LiCa2AgF6 (R3)

LiCa2AgF6 was modelled from LiCa2AgCl6 (R3) by replacing Cl by F.

How was it computed?
Structure relaxed by r2SCAN in our DFT code. Also run on that structure: the hybrid HSE06 (our DFT code) and the hybrid PBEsol0+SOC (our DFT code). Relaxed separately: PBEsol (our DFT code).

Computing times, on virtual CPUs of a shared AMD EPYC server
Method | k-points | One run
r2SCAN (our DFT code) | 5×5×5 | 39 s on 1 CPU
PBEsol (our DFT code) | 5×5×5 | 22 s on 1 CPU
r2SCAN+D4 (our DFT code) | 5×5×5 | 20 s on 1 CPU
HSE06 (our DFT code) | 3×3×3 | 34 s on 1 CPU
PBEsol0+SOC (our DFT code) | 3×3×3 | 2 min on 2 CPUs
HSE06+BSE (VASP) | 5×5×5 | not given
One run is the wall time to compute the 10-atom cell from scratch, at fixed geometry with those k-points, plus any analysis of its bands, orbitals and charges, which differs between methods. The time of a method with +BSE in its name includes its semilocal bands and screening, but not the run whose gap it borrows.

PBEsol0 is a global hybrid on PBEsol.

Where are the atoms?
data_LiCa2AgF6
_symmetry_space_group_name_H-M 'R3'
_symmetry_Int_Tables_number 146
_cell_length_a 5.696
_cell_length_b 5.696
_cell_length_c 15.027
_cell_angle_alpha 90
_cell_angle_beta 90
_cell_angle_gamma 120
loop_
_atom_site_label
_atom_site_fract_x
_atom_site_fract_y
_atom_site_fract_z
Li1 0 0 0.9965
F1 0.3531 0.0008 0.2733
F2 0.2931 0.2612 0.0981
Ca1 0 0 0.2062
Ca2 0 0 0.6946
Ag1 0 0 0.4746

Li has 6 F at 2.03 to 2.20 Å; Ca has 6 F at 2.22 to 2.27 Å; Ag has 6 F at 2.30 to 2.71 Å.

What does the calculation predict?
Property | Method and value
Band gap (eV) | r2SCAN gives 3.73, HSE06 gives 5.24, PBEsol gives 3.09, PBEsol0+SOC gives 5.79
Formation energy (eV/atom) | r2SCAN gives −3.315, PBEsol gives −3.054
Volume per atom (Å³) | r2SCAN gives 14.08, PBEsol gives 13.99
Mean static permittivity | r2SCAN gives 9.6, PBEsol gives 10.7
Bulk modulus (GPa) | PBEsol gives 58
Harmonic-mean electron mass (m_e) | r2SCAN gives 0.659, PBEsol gives 0.645
Long-wavelength refractive index | r2SCAN gives 1.50, PBEsol gives 1.55
Shear modulus (GPa) | PBEsol gives 19

In r2SCAN the gap is indirect; the valence edge is mainly Ag d and F p; the conduction edge is mainly Ag s and Ca s. Excitons were added by the Bethe-Salpeter equation (HSE06+BSE, in VASP), on PBEsol bands moved rigidly to the gap of HSE06. In tests, such excitons' binding energies lay up to 35% above those of published calculations. The ions are held still. In a polar crystal their screening weakens the real binding, at times severalfold if it is well under 1 eV. The equation's k-mesh and limited bands can put its refractive index 5% off, or 10% near the absorption edge. HSE06's gap is often 1 to 3 eV too narrow in a wide-gap crystal, and about 1 eV in a thin film, which puts the excitons too low by as much, and an index up to 15% too high. In HSE06+BSE, the lowest direct exciton's binding energy is 2.28 eV and the mean refractive index at 589 nm is 1.57. The binding energy counts from the smallest direct gap, and that exciton is dark or weak.

What is known of its stability?
At 0 K, r2SCAN finds no imaginary vibration at the zone centre.